Relaxed structures: MgHgSe2

The amount of Li in MgHgSe2 was varied, by putting it in place of one Hg atom in cells of 32 and 16 atoms. In each cell the atoms and the lattice relaxed.

MgHgSe2 (P21/m), relaxed in r2SCAN+D4:
{"group": "P2_1/m", "cell": {"a": 4.028, "b": 6.806, "c": 7.112, "beta": 91.5}, "sites": [["Hg", "2e", 0.3907, 0.25, 0.474], ["Mg", "2a", 0, 0, 0], ["Se", "2e", 0.0656, 0.75, 0.29], ["Se", "2e", 0.4949, 0.75, 0.8719]]}

Li substituting for Hg in MgHgSe2 (P21/m), 12.5% Li, relaxed in r2SCAN:
32
Lattice="-0.1062 6.8954 7.1719 -0.1062 -6.8954 7.1719 7.9242 -6.8954 0.0084" pbc="T T T"
Se 5.939 -5.172 0.941
Se 0.031 -1.736 2.049
Se 4 -1.724 2.052
Hg 5.971 -5.172 3.475
Hg 2.059 -1.741 3.743
Hg 6.021 -8.626 3.762
Hg 6.021 -1.717 3.762
Se 3.886 -5.172 5.058
Se 0.036 1.724 5.105
Se 5.84 -8.621 6.271
Se 1.878 -1.726 6.254
Se 5.84 -1.722 6.271
Mg 7.789 -6.867 7.148
Mg 7.789 -3.476 7.148
Mg -0.043 -6.839 7.186
Mg 3.77 -6.834 7.185
Mg -0.043 -3.504 7.186
Mg 3.77 -3.509 7.185
Mg 3.868 0.025 7.151
Se 5.81 -5.172 8.113
Se 1.866 1.724 8.112
Se 1.861 -5.172 8.158
Se -0.075 -1.712 9.221
Se 3.893 -1.723 9.224
Li 1.73 -5.172 10.601
Hg 5.487 -5.172 10.621
Hg 1.699 1.724 10.63
Hg 1.953 -1.707 10.915
Se 7.618 -5.172 12.244
Se 3.559 -5.172 12.278
Se 1.772 -1.722 13.426
Mg 3.762 -3.472 14.323

Li substituting for Hg in MgHgSe2 (P21/m), 12.5% Li, relaxed in PBEsol:
32
Lattice="-0.083 6.8687 7.1266 -0.083 -6.8687 7.1266 7.8582 -6.8687 0.033" pbc="T T T"
Se 5.892 -5.151 0.942
Se 0.014 -1.709 2.041
Se 3.949 -1.705 2.055
Hg 6.024 -5.151 3.463
Hg 1.999 -1.729 3.731
Hg 5.926 -8.589 3.763
Hg 5.926 -1.714 3.763
Se 3.924 -5.151 5.022
Se 0.108 1.717 5.085
Se 1.886 -1.717 6.237
Se 5.815 -8.587 6.269
Se 5.815 -1.716 6.269
Mg -0.027 -6.811 7.121
Mg 3.778 -6.809 7.134
Mg 7.755 -6.841 7.147
Mg -0.027 -3.492 7.121
Mg 3.778 -3.494 7.134
Mg 7.755 -3.462 7.147
Mg 3.854 0.027 7.13
Mg 3.854 3.408 7.13
Se 1.871 -5.151 8.07
Se 5.787 -5.151 8.071
Se 1.872 1.717 8.075
Se -0.069 -1.725 9.168
Se 3.866 -1.729 9.182
Li 1.785 -5.151 10.495
Hg 5.479 -5.151 10.575
Hg 1.775 1.717 10.594
Hg 1.916 -1.705 10.858
Se 3.548 -5.151 12.22
Se 7.586 -5.151 12.169
Se 1.803 -1.718 13.364

Li substituting for Hg in MgHgSe2 (P21/m), 12.5% Li, relaxed in r2SCAN+D4:
32
Lattice="-0.1312 6.8407 7.1543 -0.1312 -6.8407 7.1543 7.8919 -6.8407 -0.0197" pbc="T T T"
Se 5.911 -5.131 0.913
Se 4.019 -1.711 2.037
Se 0.067 -1.727 2.05
Hg 5.864 -5.131 3.442
Hg 6.06 -8.561 3.743
Hg 2.116 -1.723 3.738
Se 3.809 -5.131 5.025
Se -0.017 1.71 5.083
Se 5.789 -8.553 6.237
Se 1.843 -1.711 6.234
Se 5.789 -1.708 6.237
Mg 7.728 -6.811 7.099
Mg 7.728 -3.45 7.099
Mg 3.821 0.025 7.118
Mg -0.074 -6.787 7.172
Mg 3.727 -6.78 7.154
Mg -0.074 -3.474 7.172
Mg 3.727 -3.481 7.154
Se 1.826 -5.131 8.134
Se 5.758 -5.131 8.069
Se 1.831 1.71 8.08
Se -0.064 -1.693 9.204
Se 3.888 -1.709 9.191
Li 1.629 -5.131 10.559
Hg 5.364 -5.131 10.559
Hg 1.579 1.71 10.584
Hg 5.929 -8.541 10.898
Hg 1.985 -1.697 10.893
Se 3.458 -5.131 12.223
Se 7.503 -5.131 12.186
Se 1.712 -1.709 13.389
Mg 3.689 -3.445 14.272

Li substituting for Hg in MgHgSe2 (P21/m), 25% Li, relaxed in r2SCAN:
16
Lattice="-3.8617 6.9209 -0.003 -3.8617 -6.9209 -0.003 3.7622 0 7.2204" pbc="T T T"
Se -5.803 1.73 0.965
Se -1.942 1.73 0.996
Se -3.847 -1.725 2.046
Se 0.014 -1.736 2.049
Li -2.051 -5.191 3.362
Hg -2.063 1.73 3.559
Hg -1.884 -1.726 3.801
Hg -1.884 5.186 3.801
Se -0.29 -5.191 5.087
Se 0.068 1.73 5.08
Se -2.026 -1.746 6.306
Se 1.836 -1.714 6.309
Mg -0.048 -3.543 7.204
Mg -3.91 0.083 7.201
Mg -0.167 0.09 7.195
Mg -0.167 3.37 7.195

Li substituting for Hg in MgHgSe2 (P21/m), 25% Li, relaxed in PBEsol:
16
Lattice="-3.8233 6.9015 -0.0066 -3.8233 -6.9015 -0.0066 3.7316 0 7.1789" pbc="T T T"
Se -5.74 1.725 0.921
Se -1.919 1.725 1.017
Se -3.819 -1.724 2.022
Se 0.004 -1.726 2.029
Li -2.019 -5.176 3.297
Hg -2.022 1.725 3.579
Hg -1.89 -1.717 3.776
Hg -1.89 5.168 3.776
Se -0.316 -5.176 5.054
Se 0.121 1.725 5.052
Se -1.995 -1.742 6.278
Se 1.828 -1.709 6.284
Mg -3.874 0.085 7.146
Mg -0.137 0.09 7.149
Mg -0.137 3.361 7.149
Mg -0.05 -3.536 7.153

Li substituting for Hg in MgHgSe2 (P21/m), 25% Li, relaxed in r2SCAN+D4:
16
Lattice="-3.8446 6.8683 0.0009 -3.8446 -6.8683 0.0009 3.7385 0 7.203" pbc="T T T"
Se -5.777 1.717 0.968
Se -1.933 1.717 0.996
Se -3.824 -1.713 2.049
Se 0.02 -1.721 2.048
Li -2.06 -5.151 3.348
Hg -2.071 1.717 3.553
Hg -1.864 -1.718 3.803
Hg -1.864 5.152 3.803
Se -0.31 -5.151 5.07
Se 0.061 1.717 5.064
Se -2.025 -1.734 6.301
Se 1.82 -1.7 6.3
Mg -0.059 -3.516 7.19
Mg -3.903 0.082 7.191
Mg -0.17 0.088 7.181
Mg -0.17 3.346 7.181
